Relaxed structures: WSi2

In WSi2, one W atom in 9 was replaced by V, Mn or Nb. All runs used one cell of 27 atoms, in which the atoms and the lattice relaxed.

V substituting for W in WSi2 (P6222), 1 in 9, relaxed in r2SCAN:
27
Lattice="-6.8801 3.9687 0.0002 -6.8832 -3.974 0 4.5877 0.0019 6.5431" pbc="T T T"
Si -5.787 -3.313 1.092
V -8.03 -1.989 1.091
W -3.44 -1.988 1.089
Si -10.27 -0.668 1.092
Si -5.729 -0.661 1.091
Si -1.123 -0.616 1.089
Si -8.055 0.615 1.089
Si -3.443 0.659 1.091
W -5.734 1.985 1.092
Si -9.163 -1.317 3.235
Si -0.016 1.314 3.231
W -4.587 -3.97 3.274
Si -4.584 -1.296 3.274
Si 0 -1.292 3.27
W -6.88 -0.003 3.271
W -2.298 -0.003 3.277
Si -9.179 1.285 3.276
Si -4.584 1.292 3.271
W -5.74 -1.99 5.447
Si -8.061 -0.651 5.448
Si -3.427 -3.304 5.49
W -1.147 -1.984 5.453
Si -3.458 -0.673 5.493
Si 1.122 -0.644 5.453
Si -5.707 0.644 5.454
Si -1.119 0.65 5.45
W -3.436 1.985 5.45

V substituting for W in WSi2 (P6222), 1 in 9, relaxed in PBEsol:
27
Lattice="-6.8747 3.9653 0.0001 -6.8781 -3.971 0 4.5842 0.002 6.5364" pbc="T T T"
Si -5.78 -3.31 1.091
V -8.024 -1.988 1.089
W -3.437 -1.987 1.088
Si -10.265 -0.669 1.091
Si -5.725 -0.661 1.089
Si -1.124 -0.617 1.088
Si -8.047 0.616 1.088
Si -3.44 0.659 1.089
W -5.73 1.984 1.091
Si -9.155 -1.318 3.231
Si -0.017 1.314 3.227
W -4.584 -3.967 3.271
Si -4.581 -1.296 3.271
Si 0 -1.293 3.266
W -6.875 -0.003 3.267
W -2.297 -0.004 3.274
Si -9.172 1.285 3.273
Si -4.581 1.293 3.268
W -5.736 -1.989 5.442
W -1.146 -1.983 5.448
Si -8.054 -0.651 5.442
Si 1.123 -0.644 5.447
Si -5.704 0.644 5.449
Si -1.119 0.651 5.444
W -3.433 1.983 5.444
Si -3.425 -3.301 5.484
Si -3.455 -0.673 5.488

V substituting for W in WSi2 (P6222), 1 in 9, relaxed in r2SCAN+rVV10:
27
Lattice="-6.8682 3.9617 0.0002 -6.8713 -3.9672 0 4.5797 0.002 6.535" pbc="T T T"
Si -5.777 -3.307 1.091
V -8.016 -1.986 1.089
W -3.434 -1.985 1.088
Si -10.252 -0.667 1.09
Si -5.72 -0.66 1.089
Si -1.121 -0.615 1.088
Si -8.04 0.614 1.088
Si -3.437 0.658 1.089
W -5.724 1.982 1.091
Si -9.147 -1.315 3.231
Si -0.017 1.311 3.227
W -4.579 -3.963 3.27
Si -4.576 -1.294 3.27
Si 0 -1.29 3.266
W -6.868 -0.003 3.267
W -2.294 -0.004 3.273
Si -9.163 1.283 3.272
Si -4.576 1.29 3.267
W -5.73 -1.987 5.44
W -1.145 -1.981 5.446
Si -8.047 -0.65 5.441
Si 1.12 -0.643 5.446
Si -5.697 0.643 5.448
Si -1.117 0.649 5.443
W -3.43 1.981 5.443
Si -3.421 -3.298 5.483
Si -3.453 -0.672 5.487

Mn substituting for W in WSi2 (P6222), 1 in 9, spin-polarized, relaxed in r2SCAN:
27
Lattice="-6.8598 3.9359 0.0016 -6.8812 -3.9729 0 4.5796 0.0137 6.5675" pbc="T T T"
Si -5.782 -3.31 1.082
Mn -8.026 -2.001 1.095
W -3.437 -1.993 1.09
Si -10.259 -0.689 1.081
Si -5.719 -0.67 1.095
Si -1.125 -0.619 1.11
Si -8.038 0.597 1.109
Si -3.442 0.645 1.095
W -5.724 1.969 1.101
Si -6.907 -2.64 3.238
Si -9.144 -1.353 3.241
Si -4.58 -1.299 3.285
Si -0.003 -1.277 3.289
W -11.448 -0.031 3.278
W -6.858 -0.028 3.293
W -2.302 0.001 3.296
Si -9.162 1.248 3.293
Si -4.567 1.278 3.285
Si -3.444 -3.28 5.517
W -5.731 -2.005 5.462
W -1.154 -1.963 5.465
Si -8.06 -0.66 5.466
Si -3.44 -0.699 5.52
Si 1.123 -0.632 5.473
Si -5.689 0.625 5.468
Si -1.115 0.645 5.473
W -3.43 1.973 5.482

Mn substituting for W in WSi2 (P6222), 1 in 9, spin-polarized, relaxed in PBEsol:
27
Lattice="-6.8428 3.9265 0.0025 -6.8638 -3.9628 0 4.5676 0.0142 6.5661" pbc="T T T"
Si -5.768 -3.299 1.081
Mn -8.009 -1.998 1.095
W -3.428 -1.989 1.09
Si -10.233 -0.69 1.082
Si -5.705 -0.668 1.095
Si -1.125 -0.615 1.109
Si -8.016 0.594 1.109
Si -3.433 0.644 1.095
W -5.711 1.965 1.101
Si -6.891 -2.632 3.231
Si -9.12 -1.352 3.238
Si -4.568 -1.298 3.285
Si -0.004 -1.278 3.287
W -11.418 -0.03 3.273
W -6.844 -0.028 3.289
W -2.293 0.004 3.293
Si -9.139 1.25 3.294
Si -4.555 1.28 3.286
Si -3.438 -3.269 5.519
W -5.713 -1.997 5.464
W -1.154 -1.96 5.468
Si -8.037 -0.659 5.466
Si -3.431 -0.698 5.525
Si 1.125 -0.631 5.471
Si -5.679 0.626 5.469
Si -1.115 0.647 5.472
W -3.421 1.969 5.487

Mn substituting for W in WSi2 (P6222), 1 in 9, spin-polarized, relaxed in r2SCAN+rVV10:
27
Lattice="-6.8474 3.9286 0.0016 -6.8689 -3.9657 0 4.5713 0.0137 6.5582" pbc="T T T"
Si -5.772 -3.304 1.08
Mn -8.012 -1.998 1.094
W -3.431 -1.989 1.088
Si -10.24 -0.688 1.079
Si -5.71 -0.669 1.094
Si -1.123 -0.617 1.108
Si -8.023 0.595 1.108
Si -3.435 0.644 1.094
W -5.714 1.965 1.099
Si -6.895 -2.636 3.232
Si -9.127 -1.351 3.236
Si -4.572 -1.296 3.28
Si -0.003 -1.275 3.285
W -11.427 -0.031 3.273
W -6.846 -0.027 3.288
W -2.298 0.001 3.292
Si -9.145 1.246 3.289
Si -4.559 1.276 3.281
Si -3.438 -3.274 5.509
W -5.722 -2.001 5.453
W -1.151 -1.96 5.458
Si -8.045 -0.659 5.458
Si -3.434 -0.698 5.513
Si 1.121 -0.631 5.465
Si -5.679 0.624 5.461
Si -1.113 0.644 5.466
W -3.424 1.969 5.474

Nb substituting for W in WSi2 (P6222), 1 in 9, relaxed in r2SCAN:
27
Lattice="-6.918 4.0037 0.0003 -6.9096 -3.9893 0 4.609 -0.0046 6.5724" pbc="T T T"
Si -5.776 -3.344 1.102
Nb -8.064 -1.99 1.096
W -3.456 -1.993 1.095
Si -1.126 -0.658 1.089
Si -10.351 -0.636 1.102
Si -5.732 -0.644 1.096
Si -8.093 0.669 1.089
Si -3.484 0.654 1.096
W -5.763 2.002 1.096
Si -9.224 -1.285 3.289
Si -4.608 -1.301 3.288
Si 0.006 -1.308 3.287
W -6.909 0.017 3.287
W -2.31 -0.01 3.291
W 2.305 0.002 3.3
Si -9.221 1.32 3.288
Si -4.612 1.305 3.286
Si 0.004 1.297 3.292
Si -3.425 -3.351 5.474
W -5.773 -1.991 5.472
W -1.139 -1.997 5.476
Si 1.124 -0.652 5.478
Si -8.085 -0.648 5.476
Si -3.484 -0.64 5.472
Si -5.74 0.664 5.477
Si -1.131 0.654 5.475
W -3.456 2 5.464

Nb substituting for W in WSi2 (P6222), 1 in 9, relaxed in PBEsol:
27
Lattice="-6.9105 3.9987 0.0002 -6.9028 -3.9853 0 4.6043 -0.0043 6.5646" pbc="T T T"
Si -5.77 -3.339 1.1
Nb -8.056 -1.988 1.094
W -3.452 -1.991 1.094
Si -1.126 -0.657 1.088
Si -10.341 -0.638 1.101
Si -5.729 -0.645 1.094
Si -8.083 0.667 1.088
Si -3.478 0.655 1.094
W -5.756 2 1.095
Si -9.213 -1.288 3.285
Si -4.603 -1.302 3.284
Si 0.006 -1.308 3.283
W -6.902 0.016 3.283
W -2.308 -0.01 3.287
W 2.302 0.002 3.295
Si -9.212 1.319 3.284
Si -4.607 1.305 3.282
Si 0.002 1.299 3.287
Si -3.423 -3.344 5.468
W -5.767 -1.989 5.466
W -1.139 -1.995 5.47
Si 1.125 -0.652 5.471
Si -8.076 -0.648 5.47
Si -3.479 -0.643 5.466
Si -5.734 0.664 5.47
Si -1.131 0.654 5.469
W -3.452 1.998 5.458

Nb substituting for W in WSi2 (P6222), 1 in 9, relaxed in r2SCAN+rVV10:
27
Lattice="-6.9059 3.9965 0.0003 -6.8977 -3.9824 0 4.6011 -0.0044 6.5643" pbc="T T T"
Si -5.766 -3.338 1.1
Nb -8.05 -1.986 1.094
W -3.45 -1.989 1.094
Si -1.124 -0.657 1.088
Si -10.334 -0.635 1.101
Si -5.723 -0.643 1.094
Si -8.079 0.668 1.088
Si -3.478 0.653 1.094
W -5.753 1.999 1.095
Si -9.208 -1.284 3.285
Si -4.6 -1.299 3.284
Si 0.006 -1.306 3.283
W -6.897 0.017 3.283
W -2.306 -0.01 3.287
W 2.301 0.002 3.295
Si -9.205 1.317 3.284
Si -4.604 1.303 3.282
Si 0.004 1.295 3.288
Si -3.419 -3.345 5.467
W -5.763 -1.987 5.466
W -1.138 -1.994 5.469
Si 1.122 -0.651 5.471
Si -8.071 -0.647 5.469
Si -3.478 -0.639 5.465
Si -5.73 0.663 5.47
Si -1.129 0.653 5.469
W -3.45 1.997 5.457
